Relaxed structures: MgHf3N4

In MgHf3N4, every Hf atom was replaced by Zr or Sn. Each began in the structure of MgHf3N4, and the atoms and the lattice relaxed within its symmetry.

MgHf3N4 (Pm-3m), relaxed in r2SCAN (our DFT code):
{"group": "Pm-3m", "cell": {"a": 4.486}, "sites": [["Hf", "3c", 0, 0.5, 0.5], ["Mg", "1a", 0, 0, 0], ["N", "1b", 0.5, 0.5, 0.5], ["N", "3d", 0, 0, 0.5]]}

MgHf3N4 (Pm-3m), relaxed in BLYP (VASP):
{"group": "Pm-3m", "cell": {"a": 4.543}, "sites": [["Hf", "3c", 0, 0.5, 0.5], ["Mg", "1a", 0, 0, 0], ["N", "1b", 0.5, 0.5, 0.5], ["N", "3d", 0, 0, 0.5]]}

MgHf3N4 (Pm-3m), relaxed in TM (VASP):
{"group": "Pm-3m", "cell": {"a": 4.47}, "sites": [["Hf", "3c", 0, 0.5, 0.5], ["Mg", "1a", 0, 0, 0], ["N", "1b", 0.5, 0.5, 0.5], ["N", "3d", 0, 0, 0.5]]}

MgHf3N4 (Pm-3m), relaxed in rSCAN (VASP):
{"group": "Pm-3m", "cell": {"a": 4.468}, "sites": [["Hf", "3c", 0, 0.5, 0.5], ["Mg", "1a", 0, 0, 0], ["N", "1b", 0.5, 0.5, 0.5], ["N", "3d", 0, 0, 0.5]]}

MgHf3N4 (Pm-3m), relaxed in HSE06 (our DFT code):
{"group": "Pm-3m", "cell": {"a": 4.483}, "sites": [["Hf", "3c", 0, 0.5, 0.5], ["Mg", "1a", 0, 0, 0], ["N", "1b", 0.5, 0.5, 0.5], ["N", "3d", 0, 0, 0.5]]}

MgHf3N4 (Pm-3m), relaxed in HISS+SOC (our DFT code):
{"group": "Pm-3m", "cell": {"a": 4.47}, "sites": [["Hf", "3c", 0, 0.5, 0.5], ["Mg", "1a", 0, 0, 0], ["N", "1b", 0.5, 0.5, 0.5], ["N", "3d", 0, 0, 0.5]]}

MgHf3N4 (Pm-3m), relaxed in vdW-DF-cx (SIESTA):
{"group": "Pm-3m", "cell": {"a": 4.489}, "sites": [["Hf", "3c", 0, 0.5, 0.5], ["Mg", "1a", 0, 0, 0], ["N", "1b", 0.5, 0.5, 0.5], ["N", "3d", 0, 0, 0.5]]}

MgZr3N4 (Pm-3m), relaxed in PBEsol (our DFT code):
{"group": "Pm-3m", "cell": {"a": 4.511}, "sites": [["Mg", "1a", 0, 0, 0], ["N", "1b", 0.5, 0.5, 0.5], ["N", "3d", 0, 0, 0.5], ["Zr", "3c", 0, 0.5, 0.5]]}

MgZr3N4 (Pm-3m), relaxed in rSCAN (VASP):
{"group": "Pm-3m", "cell": {"a": 4.533}, "sites": [["Mg", "1a", 0, 0, 0], ["N", "1b", 0.5, 0.5, 0.5], ["N", "3d", 0, 0, 0.5], ["Zr", "3c", 0, 0.5, 0.5]]}

MgZr3N4 (Pm-3m), relaxed in HSE06 (our DFT code):
{"group": "Pm-3m", "cell": {"a": 4.518}, "sites": [["Mg", "1a", 0, 0, 0], ["N", "1b", 0.5, 0.5, 0.5], ["N", "3d", 0, 0, 0.5], ["Zr", "3c", 0, 0.5, 0.5]]}

MgZr3N4 (Pm-3m), relaxed in HISS+SOC (our DFT code):
{"group": "Pm-3m", "cell": {"a": 4.51}, "sites": [["Mg", "1a", 0, 0, 0], ["N", "1b", 0.5, 0.5, 0.5], ["N", "3d", 0, 0, 0.5], ["Zr", "3c", 0, 0.5, 0.5]]}

MgSn3N4 (Pm-3m), relaxed in PBEsol (our DFT code):
{"group": "Pm-3m", "cell": {"a": 4.665}, "sites": [["Mg", "1a", 0, 0, 0], ["N", "1b", 0.5, 0.5, 0.5], ["N", "3d", 0, 0, 0.5], ["Sn", "3c", 0, 0.5, 0.5]]}

MgSn3N4 (Pm-3m), relaxed in BLYP (VASP):
{"group": "Pm-3m", "cell": {"a": 4.785}, "sites": [["Mg", "1a", 0, 0, 0], ["N", "1b", 0.5, 0.5, 0.5], ["N", "3d", 0, 0, 0.5], ["Sn", "3c", 0, 0.5, 0.5]]}

MgSn3N4 (Pm-3m), relaxed in TM (VASP):
{"group": "Pm-3m", "cell": {"a": 4.669}, "sites": [["Mg", "1a", 0, 0, 0], ["N", "1b", 0.5, 0.5, 0.5], ["N", "3d", 0, 0, 0.5], ["Sn", "3c", 0, 0.5, 0.5]]}

MgSn3N4 (Pm-3m), relaxed in rSCAN (VASP):
{"group": "Pm-3m", "cell": {"a": 4.658}, "sites": [["Mg", "1a", 0, 0, 0], ["N", "1b", 0.5, 0.5, 0.5], ["N", "3d", 0, 0, 0.5], ["Sn", "3c", 0, 0.5, 0.5]]}

MgSn3N4 (Pm-3m), relaxed in HSE06 (our DFT code):
{"group": "Pm-3m", "cell": {"a": 4.657}, "sites": [["Mg", "1a", 0, 0, 0], ["N", "1b", 0.5, 0.5, 0.5], ["N", "3d", 0, 0, 0.5], ["Sn", "3c", 0, 0.5, 0.5]]}

MgSn3N4 (Pm-3m), relaxed in HISS+SOC (our DFT code):
{"group": "Pm-3m", "cell": {"a": 4.629}, "sites": [["Mg", "1a", 0, 0, 0], ["N", "1b", 0.5, 0.5, 0.5], ["N", "3d", 0, 0, 0.5], ["Sn", "3c", 0, 0.5, 0.5]]}

MgSn3N4 (Pm-3m), relaxed in vdW-DF-cx (SIESTA):
{"group": "Pm-3m", "cell": {"a": 4.724}, "sites": [["Mg", "1a", 0, 0, 0], ["N", "1b", 0.5, 0.5, 0.5], ["N", "3d", 0, 0, 0.5], ["Sn", "3c", 0, 0.5, 0.5]]}
